Relaxed structures: ZnS

In ZnS, one Zn atom in 24 (site 1 of 8) was replaced by Fe or Ge. All runs used one cell of 48 atoms, in which the atoms and the lattice relaxed.

ZnS (P3m1), relaxed in HISS:
{"group": "P3m1", "cell": {"a": 3.81, "c": 24.931}, "sites": [["S", "1a", 0, 0, 0.0936], ["S", "1a", 0, 0, 0.3439], ["S", "1a", 0, 0, 0.5939], ["S", "1b", "1/3", "2/3", 0.2187], ["S", "1b", "1/3", "2/3", 0.469], ["S", "1b", "1/3", "2/3", 0.8439], ["S", "1c", "2/3", "1/3", 0.7187], ["S", "1c", "2/3", "1/3", 0.9687], ["Zn", "1a", 0, 0, 0.2501], ["Zn", "1a", 0, 0, 0.5002], ["Zn", "1a", 0, 0, 0.9999], ["Zn", "1b", "1/3", "2/3", 0.1249], ["Zn", "1b", "1/3", "2/3", 0.3752], ["Zn", "1b", "1/3", "2/3", 0.7501], ["Zn", "1c", "2/3", "1/3", 0.6251], ["Zn", "1c", "2/3", "1/3", 0.8751]]}

Fe substituting for Zn (site 1 of 8) in ZnS (P3m1), 1 in 24, spin-polarized, relaxed in r2SCAN:
{"group": "P31m", "cell": {"a": 6.596, "c": 24.942}, "sites": [["Fe", "1a", 0, 0, 0.9998], ["S", "1a", 0, 0, 0.4061], ["S", "1a", 0, 0, 0.6562], ["S", "1a", 0, 0, 0.9064], ["S", "2b", "1/3", "2/3", 0.4061], ["S", "2b", "1/3", "2/3", 0.6561], ["S", "2b", "1/3", "2/3", 0.9066], ["S", "3c", 0, 0.332, 0.0314], ["S", "3c", 0, 0.3334, 0.2814], ["S", "3c", 0, 0.6666, 0.7813], ["S", "3c", 0, 0.6667, 0.531], ["S", "3c", 0, 0.6668, 0.1562], ["Zn", "1a", 0, 0, 0.4997], ["Zn", "1a", 0, 0, 0.7499], ["Zn", "2b", "1/3", "2/3", 0.0003], ["Zn", "2b", "1/3", "2/3", 0.4997], ["Zn", "2b", "1/3", "2/3", 0.7498], ["Zn", "3c", 0, 0.3333, 0.3749], ["Zn", "3c", 0, 0.3337, 0.125], ["Zn", "3c", 0, 0.6662, 0.875], ["Zn", "3c", 0, 0.6667, 0.2499], ["Zn", "3c", 0, 0.6667, 0.6247]]}

Fe substituting for Zn (site 1 of 8) in ZnS (P3m1), 1 in 24, spin-polarized, relaxed in PBEsol:
{"group": "P31m", "cell": {"a": 6.551, "c": 24.773}, "sites": [["Fe", "1a", 0, 0, 0.9997], ["S", "1a", 0, 0, 0.4061], ["S", "1a", 0, 0, 0.6563], ["S", "1a", 0, 0, 0.9074], ["S", "2b", "1/3", "2/3", 0.4061], ["S", "2b", "1/3", "2/3", 0.6564], ["S", "2b", "1/3", "2/3", 0.9068], ["S", "3c", 0, 0.3284, 0.0309], ["S", "3c", 0, 0.3333, 0.2812], ["S", "3c", 0, 0.6664, 0.1559], ["S", "3c", 0, 0.6666, 0.531], ["S", "3c", 0, 0.6668, 0.7816], ["Zn", "1a", 0, 0, 0.4997], ["Zn", "1a", 0, 0, 0.75], ["Zn", "2b", "1/3", "2/3", 0.0005], ["Zn", "2b", "1/3", "2/3", 0.4997], ["Zn", "2b", "1/3", "2/3", 0.7501], ["Zn", "3c", 0, 0.3332, 0.1245], ["Zn", "3c", 0, 0.3333, 0.3748], ["Zn", "3c", 0, 0.6666, 0.2497], ["Zn", "3c", 0, 0.6666, 0.6248], ["Zn", "3c", 0, 0.6667, 0.8754]]}

Fe substituting for Zn (site 1 of 8) in ZnS (P3m1), 1 in 24, spin-polarized, relaxed in r2SCAN+rVV10:
{"group": "P31m", "cell": {"a": 6.57, "c": 24.851}, "sites": [["Fe", "1a", 0, 0, 0.9998], ["S", "1a", 0, 0, 0.4061], ["S", "1a", 0, 0, 0.6562], ["S", "1a", 0, 0, 0.9064], ["S", "2b", "1/3", "2/3", 0.4061], ["S", "2b", "1/3", "2/3", 0.6561], ["S", "2b", "1/3", "2/3", 0.9066], ["S", "3c", 0, 0.332, 0.0314], ["S", "3c", 0, 0.3334, 0.2814], ["S", "3c", 0, 0.6666, 0.7813], ["S", "3c", 0, 0.6667, 0.531], ["S", "3c", 0, 0.6668, 0.1562], ["Zn", "1a", 0, 0, 0.4996], ["Zn", "1a", 0, 0, 0.7499], ["Zn", "2b", "1/3", "2/3", 0.0003], ["Zn", "2b", "1/3", "2/3", 0.4996], ["Zn", "2b", "1/3", "2/3", 0.7498], ["Zn", "3c", 0, 0.3333, 0.3749], ["Zn", "3c", 0, 0.3337, 0.1249], ["Zn", "3c", 0, 0.6662, 0.875], ["Zn", "3c", 0, 0.6667, 0.2499], ["Zn", "3c", 0, 0.6667, 0.6246]]}

Ge substituting for Zn (site 1 of 8) in ZnS (P3m1), 1 in 24, relaxed in r2SCAN:
{"group": "P31m", "cell": {"a": 6.616, "c": 25.167}, "sites": [["Ge", "1a", 0, 0, 0.9971], ["S", "1a", 0, 0, 0.4066], ["S", "1a", 0, 0, 0.6558], ["S", "1a", 0, 0, 0.8918], ["S", "2b", "1/3", "2/3", 0.407], ["S", "2b", "1/3", "2/3", 0.6534], ["S", "2b", "1/3", "2/3", 0.9064], ["S", "3c", 0, 0.3341, 0.2835], ["S", "3c", 0, 0.3545, 0.0363], ["S", "3c", 0, 0.6614, 0.7779], ["S", "3c", 0, 0.6673, 0.5304], ["S", "3c", 0, 0.6696, 0.1596], ["Zn", "1a", 0, 0, 0.4994], ["Zn", "1a", 0, 0, 0.7498], ["Zn", "2b", "1/3", "2/3", 0.0002], ["Zn", "2b", "1/3", "2/3", 0.4999], ["Zn", "2b", "1/3", "2/3", 0.746], ["Zn", "3c", 0, 0.3337, 0.3764], ["Zn", "3c", 0, 0.337, 0.1291], ["Zn", "3c", 0, 0.6593, 0.871], ["Zn", "3c", 0, 0.6677, 0.2527], ["Zn", "3c", 0, 0.6688, 0.6234]]}

Ge substituting for Zn (site 1 of 8) in ZnS (P3m1), 1 in 24, relaxed in PBEsol:
{"group": "P31m", "cell": {"a": 6.576, "c": 25.0}, "sites": [["Ge", "1a", 0, 0, 0.9969], ["S", "1a", 0, 0, 0.4066], ["S", "1a", 0, 0, 0.6559], ["S", "1a", 0, 0, 0.8922], ["S", "2b", "1/3", "2/3", 0.4071], ["S", "2b", "1/3", "2/3", 0.6535], ["S", "2b", "1/3", "2/3", 0.9064], ["S", "3c", 0, 0.3342, 0.2834], ["S", "3c", 0, 0.355, 0.0362], ["S", "3c", 0, 0.6616, 0.7781], ["S", "3c", 0, 0.6674, 0.5304], ["S", "3c", 0, 0.6696, 0.1595], ["Zn", "1a", 0, 0, 0.4994], ["Zn", "1a", 0, 0, 0.75], ["Zn", "2b", "1/3", "2/3", 0.0001], ["Zn", "2b", "1/3", "2/3", 0.5], ["Zn", "2b", "1/3", "2/3", 0.7461], ["Zn", "3c", 0, 0.3338, 0.3763], ["Zn", "3c", 0, 0.337, 0.1289], ["Zn", "3c", 0, 0.6589, 0.8712], ["Zn", "3c", 0, 0.6678, 0.2526], ["Zn", "3c", 0, 0.6689, 0.6235]]}

Ge substituting for Zn (site 1 of 8) in ZnS (P3m1), 1 in 24, relaxed in r2SCAN+rVV10:
{"group": "P31m", "cell": {"a": 6.587, "c": 25.086}, "sites": [["Ge", "1a", 0, 0, 0.9965], ["S", "1a", 0, 0, 0.4066], ["S", "1a", 0, 0, 0.656], ["S", "1a", 0, 0, 0.8911], ["S", "2b", "1/3", "2/3", 0.4071], ["S", "2b", "1/3", "2/3", 0.6533], ["S", "2b", "1/3", "2/3", 0.9066], ["S", "3c", 0, 0.3341, 0.2836], ["S", "3c", 0, 0.3534, 0.0365], ["S", "3c", 0, 0.6609, 0.7779], ["S", "3c", 0, 0.6674, 0.5304], ["S", "3c", 0, 0.6695, 0.1598], ["Zn", "1a", 0, 0, 0.4993], ["Zn", "1a", 0, 0, 0.7501], ["Zn", "2b", "1/3", "2/3", 0.0002], ["Zn", "2b", "1/3", "2/3", 0.4999], ["Zn", "2b", "1/3", "2/3", 0.7457], ["Zn", "3c", 0, 0.3338, 0.3764], ["Zn", "3c", 0, 0.3368, 0.1292], ["Zn", "3c", 0, 0.6586, 0.8709], ["Zn", "3c", 0, 0.6677, 0.2528], ["Zn", "3c", 0, 0.6691, 0.6233]]}

Ge substituting for Zn (site 1 of 8) in ZnS (P3m1), 1 in 24, relaxed in HISS:
{"group": "P31m", "cell": {"a": 6.616, "c": 25.177}, "sites": [["Ge", "1a", 0, 0, 0.9969], ["S", "1a", 0, 0, 0.4067], ["S", "1a", 0, 0, 0.6557], ["S", "1a", 0, 0, 0.891], ["S", "2b", "1/3", "2/3", 0.407], ["S", "2b", "1/3", "2/3", 0.6533], ["S", "2b", "1/3", "2/3", 0.9065], ["S", "3c", 0, 0.334, 0.2835], ["S", "3c", 0, 0.3521, 0.0364], ["S", "3c", 0, 0.6612, 0.7778], ["S", "3c", 0, 0.6673, 0.5303], ["S", "3c", 0, 0.6694, 0.1597], ["Zn", "1a", 0, 0, 0.4995], ["Zn", "1a", 0, 0, 0.7499], ["Zn", "2b", "1/3", "2/3", 0.0003], ["Zn", "2b", "1/3", "2/3", 0.5], ["Zn", "2b", "1/3", "2/3", 0.7459], ["Zn", "3c", 0, 0.3337, 0.3764], ["Zn", "3c", 0, 0.3369, 0.1293], ["Zn", "3c", 0, 0.6594, 0.8708], ["Zn", "3c", 0, 0.6676, 0.2528], ["Zn", "3c", 0, 0.6688, 0.6234]]}
